Computed properties of Hf3Sn3N8 (P-6)

This crystal was modelled from Ge3Si3N8 (P3; itself made from Si3N4 by substitution) by replacing Si by Sn, then replacing Ge by Hf.

How was it computed?
PBE: plane-wave DFT (our DFT code), gave the structure
HSE06: hybrid DFT (VASP), at the PBE geometry
PET-OMAD-S: machine-learned potential, relaxed for itself

Computing times, on virtual CPUs of a shared Intel Xeon (Granite Rapids) server
Method | k-points | One run
PBE (our DFT code) | 3×3×7 | 87 s on 1 CPU
r2SCAN (our DFT code) | 3×3×7 | 55 s on 1 CPU
HSE06 (VASP) | 2×2×4 | not given
PET-OMAD-S | n/a | under 1 s on 1 CPU
One run is the wall time to compute the 14-atom cell from scratch, at fixed geometry with those k-points, plus any analysis of its bands, orbitals and charges, which differs between methods.

What does the calculation predict?
Property | Method and value
Band gap (eV) | PBE gives 1.06, HSE06 gives 2.25
Formation energy (eV/atom) | PBE gives −0.540, PET-OMAD-S gives −0.676
Volume per atom (Å³) | PBE gives 17.21, PET-OMAD-S gives 16.65
Bulk modulus (GPa) | PBE gives 117, PET-OMAD-S gives 117
Harmonic-mean electron mass (m_e) | PBE gives 0.318
Shear modulus (GPa) | PBE gives 25, PET-OMAD-S gives 14

In PBE the gap is direct; the valence edge is mainly N p; the conduction edge is mainly Sn s and N s.

What is known of its stability?
At 0 K, PBE finds no imaginary vibration at the zone centre, though PET-OMAD-S finds it unstable, with imaginary vibration at the zone centre (down to 219i cm⁻¹).

Where are the atoms?
{"space_group": "P-6 (No. 174)", "abc_angstrom": [8.933, 8.933, 3.486], "angles": [90, 90, 120], "sites": [["N", "3j", 0.0205, 0.3302, 0], ["N", "3k", 0.3285, 0.3134, 0.5], ["N", "1d", 0.3333, 0.6667, 0.5], ["N", "1e", 0.6667, 0.3333, 0], ["Sn", "3j", 0.4065, 0.2444, 0], ["Hf", "3k", 0.16, 0.4085, 0.5]]}

Hf has 4 N at 2.04 to 2.07 Å; Sn has 4 N at 2.05 to 2.08 Å.